Relaxed structures: LiBi4Nb3O14

One point defect at a time was put into LiBi4Nb3O14: O vacancy (site 3 of 7); Bi vacancy (7-fold site); Li-on-Bi antisite (7-fold site). The perfect cell has 44 atoms. Its lattice was held, and the atoms relaxed.

LiBi4Nb3O14 (C2/c), relaxed in HSE06 (our DFT code):
{"group": "C2/c", "cell": {"a": 13.057, "b": 7.686, "c": 12.184, "beta": 101.65}, "sites": [["Bi", "8f", 0.1158, 0.3938, 0.0076], ["Bi", "8f", 0.1169, 0.1402, 0.4814], ["Li", "4e", 0, 0.4722, 0.25], ["Nb", "4e", 0, 0.127, 0.75], ["Nb", "8f", 0.2473, 0.3745, 0.7597], ["O", "8f", 0.003, 0.1436, 0.9141], ["O", "8f", 0.0174, 0.4093, 0.4113], ["O", "8f", 0.1077, 0.3325, 0.7789], ["O", "8f", 0.1113, 0.033, 0.2713], ["O", "8f", 0.2009, 0.3544, 0.5875], ["O", "8f", 0.2042, 0.3519, 0.2175], ["O", "8f", 0.2095, 0.052, 0.0902]]}

LiBi4Nb3O14 (C2/c), relaxed in vdW-DF3-opt1 (Quantum ESPRESSO):
{"group": "C2/c", "cell": {"a": 13.079, "b": 7.657, "c": 12.088, "beta": 101.61}, "sites": [["Bi", "8f", 0.1165, 0.1402, 0.4734], ["Bi", "8f", 0.1174, 0.389, 0.0067], ["Li", "4e", 0, 0.4679, 0.25], ["Nb", "4e", 0, 0.134, 0.75], ["Nb", "8f", 0.2493, 0.3753, 0.7601], ["O", "8f", 0.0045, 0.1427, 0.9158], ["O", "8f", 0.0186, 0.405, 0.4093], ["O", "8f", 0.1072, 0.3315, 0.7813], ["O", "8f", 0.1108, 0.0377, 0.2688], ["O", "8f", 0.2042, 0.3498, 0.5878], ["O", "8f", 0.2043, 0.3592, 0.2182], ["O", "8f", 0.2094, 0.0633, 0.084]]}

LiBi4Nb3O14 (C2/c), relaxed in r2SCAN+rVV10 (our DFT code):
{"group": "C2/c", "cell": {"a": 13.037, "b": 7.662, "c": 12.121, "beta": 101.73}, "sites": [["Bi", "8f", 0.1161, 0.1412, 0.4763], ["Bi", "8f", 0.1168, 0.3909, 0.0066], ["Li", "4e", 0, 0.4679, 0.25], ["Nb", "4e", 0, 0.1338, 0.75], ["Nb", "8f", 0.249, 0.3764, 0.7599], ["O", "8f", 0.0035, 0.144, 0.9155], ["O", "8f", 0.0173, 0.4083, 0.4101], ["O", "8f", 0.1073, 0.3337, 0.7811], ["O", "8f", 0.1112, 0.0341, 0.2698], ["O", "8f", 0.202, 0.3519, 0.5874], ["O", "8f", 0.2035, 0.3548, 0.2173], ["O", "8f", 0.2092, 0.0547, 0.0869]]}

A neutral O vacancy (site 3 of 7) in LiBi4Nb3O14 (C2/c), 44-atom cell, relaxed in HSE06 (our DFT code):
43
Lattice="6.5284 -3.8432 -0.0121 6.5284 3.8432 -0.0121 -2.4374 0 11.9372" pbc="T T T"
Bi 7.988 -0.822 0.001
Bi 5.056 0.934 0.058
Bi 4.931 -2.763 0.258
O 6.073 -0.676 1.047
O 8.974 1.152 1.011
O 6.25 2.725 0.983
O 2.526 0.415 1.064
O 8.671 -1.136 2.571
O 4.592 1.292 2.569
O 11.062 0.256 2.675
Nb 2.701 0.975 2.864
Li 5.945 -0.24 2.953
Nb 5.925 2.879 3.017
Nb 9.13 0.954 3.067
O 0.819 0.207 3.181
O 7.266 1.282 3.292
O 3.179 -1.152 3.353
O 5.732 -0.653 4.798
O 9.368 0.36 4.848
O 2.93 1.096 4.907
O 5.563 2.698 4.929
Bi 3.91 -0.905 5.795
Bi 6.822 0.716 5.964
Bi 0.536 0.78 6.068
Bi 3.744 2.699 6.176
O 5.076 -2.714 7.024
O 7.743 -1.133 7.033
O 4.898 0.651 6.983
O 7.418 1.211 8.525
O 3.293 -1.22 8.55
O 9.787 -0.198 8.707
Nb 4.661 -2.829 8.943
Li 4.667 0.267 8.915
Nb 1.474 -0.955 8.952
Nb 7.88 -0.943 9.065
O -0.464 -0.216 9.174
O 5.996 -1.226 9.322
O 1.913 1.173 9.303
O 4.31 -2.654 10.907
O 1.606 -1.118 10.863
O 8.094 -0.378 10.865
O 4.515 0.744 10.882
Bi 5.665 2.772 11.711

A neutral O vacancy (site 3 of 7) in LiBi4Nb3O14 (C2/c), 44-atom cell, relaxed in PBEsol (our DFT code):
43
Lattice="6.5263 -3.8252 -0.0043 6.5263 3.8252 -0.0043 -2.4227 0 11.8367" pbc="T T T"
Bi 8.022 -0.82 0.039
Bi 5.015 0.92 0.025
Bi 4.942 -2.77 0.343
O 2.544 0.467 1.008
O 8.984 1.162 1.009
O 6.238 2.77 0.971
O 6.052 -0.708 1.055
O 8.665 -1.087 2.543
O 4.604 1.303 2.548
O 11.059 0.29 2.677
Nb 2.689 0.968 2.844
Li 5.938 -0.258 2.937
Nb 5.928 2.831 3
Nb 9.148 0.947 3.056
O 0.832 0.23 3.165
O 3.179 -1.101 3.324
O 7.254 1.288 3.293
O 5.75 -0.696 4.771
O 9.351 0.409 4.864
O 2.906 1.115 4.873
O 5.577 2.711 4.916
Bi 3.881 -0.909 5.757
Bi 6.837 0.738 5.909
Bi 0.551 0.778 5.933
Bi 3.744 2.699 6.226
O 5.065 -2.744 6.936
O 7.779 -1.151 6.973
O 4.88 0.685 6.954
O 3.321 -1.247 8.461
O 7.434 1.15 8.466
O 9.795 -0.232 8.655
Nb 4.672 -2.779 8.87
Nb 1.471 -0.96 8.876
Li 4.671 0.28 8.857
Nb 7.905 -0.934 9.002
O -0.433 -0.248 9.05
O 1.934 1.127 9.229
O 5.995 -1.239 9.258
O 4.354 -2.707 10.838
O 1.626 -1.098 10.78
O 8.081 -0.437 10.837
O 4.54 0.766 10.782
Bi 5.659 2.779 11.546

A neutral O vacancy (site 3 of 7) in LiBi4Nb3O14 (C2/c), 44-atom cell, relaxed in vdW-DF3-opt1 (Quantum ESPRESSO):
43
Lattice="6.5393 -3.8283 -0.0035 6.5393 3.8283 -0.0035 -2.4259 0 11.8422" pbc="T T T"
Bi 8.043 -0.826 0.045
Bi 5.016 0.925 0.012
Bi 4.951 -2.765 0.357
O 2.547 0.49 0.992
O 9.003 1.169 1.01
O 6.251 2.775 0.973
O 6.06 -0.711 1.062
O 8.678 -1.079 2.55
O 4.613 1.304 2.557
O 11.081 0.298 2.687
Nb 2.69 0.964 2.846
Li 5.948 -0.265 2.938
Nb 5.938 2.826 3.001
Nb 9.166 0.944 3.06
O 0.831 0.237 3.167
O 3.187 -1.094 3.315
O 7.265 1.287 3.297
O 5.767 -0.708 4.768
O 9.368 0.426 4.883
O 2.905 1.124 4.877
O 5.591 2.712 4.925
Bi 3.89 -0.924 5.76
Bi 6.858 0.736 5.912
Bi 0.56 0.772 5.925
Bi 3.756 2.697 6.244
O 5.071 -2.744 6.933
O 7.798 -1.158 6.979
O 4.892 0.684 6.966
O 3.331 -1.248 8.458
O 7.448 1.141 8.474
O 9.819 -0.239 8.669
Nb 4.689 -2.772 8.876
Nb 1.474 -0.959 8.872
Li 4.685 0.287 8.862
Nb 7.931 -0.929 9.01
O -0.435 -0.257 9.046
O 1.944 1.122 9.232
O 6.008 -1.24 9.259
O 4.363 -2.708 10.843
O 1.63 -1.098 10.785
O 4.551 0.767 10.775
O 8.092 -0.453 10.86
Bi 5.668 2.781 11.54

A neutral O vacancy (site 3 of 7) in LiBi4Nb3O14 (C2/c), 44-atom cell, relaxed in r2SCAN+rVV10 (our DFT code):
43
Lattice="6.5187 -3.8311 -0.0146 6.5187 3.8311 -0.0146 -2.4385 0 11.8733" pbc="T T T"
Bi 8.005 -0.817 0.022
Bi 5.015 0.923 0.016
Bi 4.937 -2.753 0.315
O 6.058 -0.681 1.048
O 2.526 0.431 1.024
O 8.952 1.159 0.997
O 6.238 2.752 0.965
O 8.64 -1.109 2.538
O 4.591 1.289 2.551
O 11.038 0.27 2.662
Li 5.926 -0.262 2.932
Nb 2.68 0.961 2.852
Nb 5.912 2.832 2.999
Nb 9.128 0.939 3.051
O 0.821 0.216 3.173
O 3.181 -1.126 3.33
O 7.239 1.272 3.292
O 5.725 -0.676 4.767
O 9.347 0.373 4.852
O 2.912 1.113 4.885
O 5.553 2.699 4.919
Bi 3.889 -0.926 5.772
Bi 6.825 0.721 5.917
Bi 0.543 0.771 5.983
Bi 3.741 2.685 6.21
O 5.056 -2.715 6.951
O 7.738 -1.144 6.983
O 4.886 0.655 6.96
O 3.301 -1.223 8.474
O 7.396 1.177 8.477
O 9.766 -0.208 8.662
Nb 4.653 -2.778 8.892
Nb 1.458 -0.948 8.89
Li 4.658 0.29 8.871
Nb 7.881 -0.922 9.017
O -0.455 -0.227 9.083
O 5.973 -1.222 9.275
O 1.926 1.154 9.263
O 1.618 -1.097 10.808
O 8.065 -0.389 10.839
O 4.502 0.746 10.801
O 4.312 -2.681 10.858
Bi 5.632 2.772 11.592

A neutral Bi vacancy (7-fold site) in LiBi4Nb3O14 (C2/c), 44-atom cell, spin-polarized, relaxed in HSE06 (our DFT code):
43
Lattice="6.5284 -3.8432 -0.0121 6.5284 3.8432 -0.0121 -2.4374 0 11.9372" pbc="T T T"
Bi 8.08 -0.66 0.135
Bi 5.03 1.049 0.238
O 6.194 -0.476 1.037
O 6.359 2.641 1.049
O 2.499 0.324 1.089
O 8.882 1.146 1.091
O 8.619 -1.105 2.539
O 4.532 1.348 2.476
O 10.988 0.277 2.774
Nb 2.572 0.992 2.927
Li 5.98 -0.282 2.956
Nb 5.812 2.946 3.041
Nb 9.067 1 3.135
O 0.752 0.315 3.256
O 3.127 -1.099 3.426
O 7.234 1.304 3.38
O 2.922 1.176 4.831
O 5.79 -0.796 4.866
O 9.26 0.393 4.917
O 5.488 2.72 4.916
Bi 3.814 -0.819 5.787
Bi 6.819 0.697 6.072
Bi 0.286 0.878 6.136
Bi 3.639 2.775 6.255
O 4.674 -2.522 6.876
O 7.75 -1.178 6.935
O 1.902 -0.624 6.877
O 4.819 0.609 7.006
O -0.249 -0.066 8.183
O 7.468 1.122 8.491
O 9.823 -0.24 8.644
Nb 4.695 -2.794 8.939
Nb 1.467 -0.983 8.891
Li 4.754 0.282 8.972
O 3.363 -1.361 9.121
O 6.014 -1.29 9.183
Nb 7.981 -0.972 9.191
O 1.994 1.102 9.224
O 4.962 -3.411 10.689
O 0.87 -1.014 10.677
O 8.035 -0.611 10.929
O 4.832 1.088 10.873
Bi 5.691 2.73 11.841

A neutral Bi vacancy (7-fold site) in LiBi4Nb3O14 (C2/c), 44-atom cell, spin-polarized, relaxed in r2SCAN (our DFT code):
43
Lattice="6.541 -3.8495 -0.0137 6.541 3.8495 -0.0137 -2.4451 0 11.9387" pbc="T T T"
Bi 8.096 -0.698 0.133
Bi 5.04 1.03 0.193
O 6.193 -0.504 1.028
O 6.354 2.639 1.046
O 2.496 0.332 1.087
O 8.898 1.136 1.084
O 8.623 -1.095 2.527
O 4.54 1.339 2.487
O 11.001 0.275 2.784
Nb 2.602 0.998 2.924
Li 6.01 -0.307 2.951
Nb 5.84 2.938 3.045
Nb 9.098 0.988 3.131
O 0.749 0.319 3.271
O 3.142 -1.091 3.424
O 7.24 1.306 3.387
O 2.906 1.188 4.847
O 5.835 -0.826 4.866
O 9.264 0.393 4.93
O 5.502 2.716 4.934
Bi 3.815 -0.819 5.771
Bi 6.824 -2.931 6.056
Bi 6.851 0.722 6.064
Bi 3.653 2.777 6.296
O 4.681 -2.533 6.862
O 7.776 -1.181 6.943
O 1.876 -0.627 6.863
O 4.821 0.618 7.005
O -0.269 -0.063 8.199
O 7.476 1.115 8.483
O 9.842 -0.242 8.655
Nb 4.733 -2.786 8.939
Nb 1.472 -0.971 8.874
Li 4.745 0.291 8.968
O 3.37 -1.347 9.103
O 6.023 -1.276 9.191
Nb 8.01 -0.949 9.194
O 1.999 1.105 9.237
O 4.962 -3.384 10.714
O 0.878 -1.016 10.683
O 4.798 1.072 10.856
O 8.048 -0.6 10.953
Bi 5.691 2.723 11.831

A neutral Bi vacancy (7-fold site) in LiBi4Nb3O14 (C2/c), 44-atom cell, spin-polarized, relaxed in r2SCAN+rVV10 (our DFT code):
43
Lattice="6.5187 -3.8311 -0.0146 6.5187 3.8311 -0.0146 -2.4385 0 11.8733" pbc="T T T"
Bi 8.069 -0.727 0.132
Bi 5.027 1.009 0.149
O 6.16 -0.531 1.01
O 6.325 2.622 1.036
O 2.467 0.341 1.078
O 8.862 1.13 1.068
O 8.588 -1.079 2.507
O 4.524 1.322 2.484
O 10.96 0.277 2.765
Li 5.99 -0.324 2.925
Nb 2.612 0.993 2.907
Nb 5.829 2.917 3.026
Nb 9.075 0.976 3.108
O 0.739 0.329 3.276
O 3.136 -1.075 3.399
O 7.209 1.3 3.373
O 5.833 -0.845 4.836
O 2.872 1.19 4.838
O 9.232 0.408 4.917
O 5.482 2.703 4.916
Bi 3.797 -0.822 5.736
Bi 6.808 -2.889 5.956
Bi 6.841 0.737 6.028
Bi 3.651 2.763 6.287
O 4.676 -2.523 6.816
O 1.854 -0.649 6.805
O 7.756 -1.175 6.908
O 4.801 0.617 6.967
O -0.277 -0.076 8.175
O 7.448 1.098 8.438
O 9.815 -0.243 8.618
Nb 1.46 -0.953 8.818
Nb 4.732 -2.76 8.891
Li 4.712 0.299 8.917
O 3.361 -1.328 9.037
Nb 7.99 -0.924 9.148
O 6.003 -1.256 9.157
O 1.995 1.097 9.192
O 0.886 -1.02 10.639
O 4.933 -3.345 10.677
O 4.748 1.064 10.786
O 8.034 -0.593 10.912
Bi 5.662 2.706 11.757
